HfH2SeS (C2/m)

This crystal was modelled from HfH2Se2 (C2/m) by replacing 50% of the Se by S in an ordered pattern.

r2SCAN+D3(BJ): meta-GGA DFT (our DFT code), gave the structure
G0W0@PBEsol: many-body GW (VASP), at the r2SCAN+D3(BJ) geometry
rVV10: plane-wave DFT (our DFT code), relaxed for itself

Computing times, on virtual CPUs of a shared AMD EPYC server
Method | k-points | One run
r2SCAN+D3(BJ) (our DFT code) | 7×4×7 | 69 s on 1 CPU
r2SCAN+D3(BJ) (VASP) | 7×4×7 | not given
rVV10 (our DFT code) | 7×4×7 | 43 s on 1 CPU
r2SCAN+D3(BJ)-ATM (our DFT code) | 7×4×7 | 72 s on 2 CPUs
TASK (VASP) | 7×4×7 | not given
HSEsol (VASP) | 4×3×4 | not given
HSE06+D3(BJ) (our DFT code) | 4×3×4 | 35 s on 2 CPUs
G0W0@PBEsol (VASP) | 4×2×4 | not given
RPA@r2SCAN (VASP) | n/a | not given
One run is the wall time to compute the 10-atom cell from scratch, at fixed geometry with those k-points, plus any analysis of its bands, orbitals and charges, which differs between methods. Semilocal runs correct the energies, forces and stresses of HSE06+D3(BJ) (our DFT code) for a coarse k-mesh, and a single run's time leaves them out. The RPA's time for a cell covers about twenty starts of its program, on the primitive cell and several k-meshes, which count as one run.

The G0W0@PBEsol gap is rough, as its basis and k-mesh aren't fully converged. The formation energy's elemental references include the S8 molecule.

The crystal is monoclinic (C2/m). Its primitive cell in extended XYZ format, in Å:
10
Lattice="0 3.6951 0 -6.3877 0 -0.0697 2.9891 1.8476 8.4891" pbc="T T T"
H 0.504 3.695 4.427
H -3.315 1.848 4.448
H -0.084 3.695 3.971
H -3.903 1.848 3.992
S 1.935 3.695 7.085
S -5.334 1.848 1.334
Se -1.244 1.848 6.842
Se -2.154 3.695 1.578
Hf 0 0 0
Hf -3.194 1.848 -0.035

At 0 K, r2SCAN+D3(BJ) finds no imaginary vibration at the zone centre, though local-orbital vdW-DF-cx in the program SIESTA finds it unstable, with imaginary vibration at the zone centre (down to 88i cm⁻¹). The RPA's numerical error is about 5 meV per atom in a crystal with a clear gap and 15 in one without, or at times three times that, so it doesn't resolve smaller differences. Between two structures, the frozen 4f shell of Hf can add up to 5 meV per atom for each 1% by which their volumes differ. In RPA@r2SCAN (VASP), at the r2SCAN+D3(BJ) geometry, this crystal's formation energy from the elements is −0.969 eV/atom, and its energy of mixing from HfH2Se2 and HfH2S2 in the C2/m structure is 3.9 meV/atom.

Property | Method and value
Band gap (eV) | r2SCAN+D3(BJ) gives 1.00, G0W0@PBEsol gives 1.73, rVV10 gives 0.65
Formation energy (eV/atom) | r2SCAN+D3(BJ) gives −1.012, rVV10 gives −0.873
Volume per atom (Å³) | r2SCAN+D3(BJ) gives 19.96, rVV10 gives 19.91
Bulk modulus (GPa) | rVV10 gives 19

In r2SCAN+D3(BJ) the gap is indirect; the valence edge is mainly Se p; the conduction edge is mainly Hf d. The machine-learned potential SevenNet-0+D3(BJ) disagrees on the volume per atom, giving 16.77 Å³.